Relaxed structures: Co3Pt

Superlattices of Co3Pt and Fe3Pt were built with (100) interfaces. Each has n planes of Co and then n of Fe, and n was varied. Indices refer to the conventional cell of the ordered crystal (Pmmn). On the hexagonal axes of the simpler crystal in which Co and Pt aren't told apart, (100) is of the type {0001}. Each stands free: its atoms and lattice relaxed, so the two kinds of layer share one in-plane lattice. The two pure crystals are given unstrained, in the same structure.

Fe3Co3Pt2 (Pmm2), 1 + 1 superlattice, spin-polarized, relaxed in PBEsol (VASP):
{"group": "Pmm2", "cell": {"a": 4.155, "b": 5.139, "c": 4.483}, "sites": [["Co", "1a", 0, 0, 0.8199], ["Co", "2g", 0, 0.2496, 0.3404], ["Fe", "1d", 0.5, 0.5, 0.1829], ["Fe", "2h", 0.5, 0.2483, 0.6601], ["Pt", "1b", 0, 0.5, 0.8353], ["Pt", "1c", 0.5, 0, 0.1611]]}
